Relaxed structures: Ba5Bi2O2

One point defect at a time was put into Ba5Bi2O2: Ba vacancy (13-fold site); Bi vacancy (12-fold site); H interstitial. The perfect cell has 36 atoms. Its lattice was held, and the atoms relaxed.

A neutral Ba vacancy (13-fold site) in Ba5Bi2O2 (P4/mmm), 36-atom cell, spin-polarized, relaxed in r2SCAN:
{"group": "Imm2", "cell": {"a": 10.789, "b": 10.789, "c": 21.334}, "sites": [["Ba", "2a", 0, 0, 0.1029], ["Ba", "2a", 0, 0, 0.6068], ["Ba", "2a", 0, 0, 0.8888], ["Ba", "2b", 0, 0.5, 0.1083], ["Ba", "2b", 0, 0.5, 0.3913], ["Ba", "2b", 0, 0.5, 0.6218], ["Ba", "2b", 0, 0.5, 0.8839], ["Ba", "4c", 0.2213, 0, 0.2517], ["Ba", "4c", 0.2493, 0, 0.752], ["Ba", "8e", 0.232, 0.2278, 0.3922], ["Ba", "8e", 0.2481, 0.2505, 0.1118], ["Bi", "4d", 0, 0.2499, 0.7478], ["Bi", "4d", 0, 0.2526, 0.9972], ["Bi", "4d", 0, 0.2595, 0.5061], ["Bi", "4d", 0, 0.2607, 0.2442], ["O", "4c", 0.2309, 0.5, 0.866], ["O", "4c", 0.2449, 0, 0.1325], ["O", "4c", 0.2457, 0.5, 0.3686], ["O", "4c", 0.2491, 0, 0.6291]]}

A neutral Ba vacancy (13-fold site) in Ba5Bi2O2 (P4/mmm), 36-atom cell, spin-polarized, relaxed in PBEsol:
{"group": "Imm2", "cell": {"a": 10.642, "b": 10.642, "c": 21.066}, "sites": [["Ba", "2a", 0, 0, 0.1024], ["Ba", "2a", 0, 0, 0.6067], ["Ba", "2a", 0, 0, 0.8886], ["Ba", "2b", 0, 0.5, 0.1083], ["Ba", "2b", 0, 0.5, 0.3912], ["Ba", "2b", 0, 0.5, 0.6229], ["Ba", "2b", 0, 0.5, 0.8831], ["Ba", "4c", 0.2197, 0, 0.2518], ["Ba", "4c", 0.2488, 0, 0.7518], ["Ba", "8e", 0.2317, 0.2286, 0.3923], ["Ba", "8e", 0.2478, 0.2503, 0.1119], ["Bi", "4d", 0, 0.2503, 0.748], ["Bi", "4d", 0, 0.2533, 0.9968], ["Bi", "4d", 0, 0.261, 0.5066], ["Bi", "4d", 0, 0.2621, 0.2438], ["O", "4c", 0.2324, 0.5, 0.8664], ["O", "4c", 0.2446, 0, 0.1324], ["O", "4c", 0.2462, 0.5, 0.369], ["O", "4c", 0.2489, 0, 0.6287]]}

A neutral Bi vacancy (12-fold site) in Ba5Bi2O2 (P4/mmm), 36-atom cell, spin-polarized, relaxed in r2SCAN:
{"group": "I4/mmm", "cell": {"a": 10.789, "c": 21.334}, "sites": [["Ba", "8h", 0.2473, 0.2473, 0], ["Ba", "16n", 0, 0.2498, 0.1398], ["Ba", "16n", 0, 0.2524, 0.357], ["Bi", "2a", 0, 0, 0], ["Bi", "4c", 0, 0.5, 0], ["Bi", "4d", 0, 0.5, 0.25], ["Bi", "4e", 0, 0, 0.2493], ["O", "16m", 0.2487, 0.2487, 0.3804]]}

A neutral Bi vacancy (12-fold site) in Ba5Bi2O2 (P4/mmm), 36-atom cell, spin-polarized, relaxed in PBEsol:
{"group": "I4/mmm", "cell": {"a": 10.642, "c": 21.066}, "sites": [["Ba", "8h", 0.2479, 0.2479, 0.5], ["Ba", "16n", 0, 0.2497, 0.3606], ["Ba", "16n", 0, 0.2528, 0.1432], ["Bi", "2b", 0, 0, 0.5], ["Bi", "4c", 0, 0.5, 0], ["Bi", "4d", 0, 0.5, 0.25], ["Bi", "4e", 0, 0, 0.2505], ["O", "16m", 0.2485, 0.2485, 0.1199]]}

A neutral H interstitial in Ba5Bi2O2 (P4/mmm), 36-atom cell, relaxed in r2SCAN:
{"group": "I4mm", "cell": {"a": 10.789, "c": 21.334}, "sites": [["Ba", "2a", 0, 0, 0.4988], ["Ba", "2a", 0, 0, 0.9962], ["Ba", "4b", 0, 0.5, 0.4964], ["Ba", "8d", 0, 0.2439, 0.1373], ["Ba", "8d", 0, 0.2498, 0.8573], ["Ba", "8d", 0, 0.2506, 0.3583], ["Ba", "8d", 0, 0.268, 0.6388], ["Bi", "8c", 0.2493, 0.2493, 0.4996], ["Bi", "8c", 0.2499, 0.2499, 0.7476], ["H", "2a", 0, 0, 0.6752], ["O", "2a", 0, 0, 0.1183], ["O", "2a", 0, 0, 0.3834], ["O", "2a", 0, 0, 0.6297], ["O", "2a", 0, 0, 0.8773], ["O", "4b", 0, 0.5, 0.1189], ["O", "4b", 0, 0.5, 0.3776]]}

A neutral H interstitial in Ba5Bi2O2 (P4/mmm), 36-atom cell, relaxed in PBEsol:
{"group": "I4mm", "cell": {"a": 10.642, "c": 21.066}, "sites": [["Ba", "2a", 0, 0, 0.4994], ["Ba", "2a", 0, 0, 0.9962], ["Ba", "4b", 0, 0.5, 0.4965], ["Ba", "8d", 0, 0.2444, 0.137], ["Ba", "8d", 0, 0.2497, 0.8573], ["Ba", "8d", 0, 0.2508, 0.3588], ["Ba", "8d", 0, 0.267, 0.6384], ["Bi", "8c", 0.2493, 0.2493, 0.4994], ["Bi", "8c", 0.2499, 0.2499, 0.7475], ["H", "2a", 0, 0, 0.6769], ["O", "2a", 0, 0, 0.1183], ["O", "2a", 0, 0, 0.3837], ["O", "2a", 0, 0, 0.6302], ["O", "2a", 0, 0, 0.877], ["O", "4b", 0, 0.5, 0.1188], ["O", "4b", 0, 0.5, 0.3774]]}
